Relaxed structures: Ir2Rh

The outermost plane of Rh on both faces of a (001) film of Ir2Rh was replaced by Co, Ag or Au. The film has 12 atoms in its cell. They relaxed, at the in-plane lattice that an earlier step gave it.

A (001) film of Ir2Rh, about 11 Å thick, relaxed in PBEsol:
12
Lattice="3.8133 0 0 0 3.8133 0 0 0 22.5265" pbc="T T F"
Ir 1.907 0 6.598
Rh 0 1.907 6.571
Ir 0 0 8.387
Ir 1.907 1.907 8.396
Ir 1.907 0 10.305
Rh 0 1.907 10.294
Ir 0 0 12.222
Rh 1.907 1.907 12.233
Ir 1.907 0 14.139
Ir 0 1.907 14.131
Ir 0 0 15.929
Rh 1.907 1.907 15.955

A (001) film of Ir2Rh, about 11 Å thick, with Co for the outermost Rh, spin-polarized, relaxed in PBEsol:
12
Lattice="3.8133 0 0 0 3.8133 0 0 0 22.3845" pbc="T T F"
Ir 1.907 0 6.549
Co 0 1.907 6.653
Ir 0 0 8.304
Ir 1.907 1.907 8.316
Ir 1.907 0 10.234
Rh 0 1.907 10.234
Ir 0 0 12.151
Rh 1.907 1.907 12.151
Ir 1.907 0 14.081
Ir 0 1.907 14.068
Co 1.907 1.907 15.732
Ir 0 0 15.836

A (001) film of Ir2Rh, about 11 Å thick, with Ag for the outermost Rh, relaxed in PBEsol:
12
Lattice="3.8133 0 0 0 3.8133 0 0 0 22.3845" pbc="T T F"
Ag 0 1.907 6.16
Ir 1.907 0 6.548
Ir 0 0 8.339
Ir 1.907 1.907 8.343
Ir 1.907 0 10.242
Rh 0 1.907 10.217
Ir 0 0 12.143
Rh 1.907 1.907 12.167
Ir 1.907 0 14.045
Ir 0 1.907 14.042
Ir 0 0 15.836
Ag 1.907 1.907 16.224

A (001) film of Ir2Rh, about 11 Å thick, with Au for the outermost Rh, relaxed in PBEsol:
12
Lattice="3.8133 0 0 0 3.8133 0 0 0 22.3845" pbc="T T F"
Au 0 1.907 6.221
Ir 1.907 0 6.508
Ir 0 0 8.343
Ir 1.907 1.907 8.344
Ir 1.907 0 10.239
Rh 0 1.907 10.212
Ir 0 0 12.146
Rh 1.907 1.907 12.173
Ir 1.907 0 14.041
Ir 0 1.907 14.04
Ir 0 0 15.876
Au 1.907 1.907 16.164
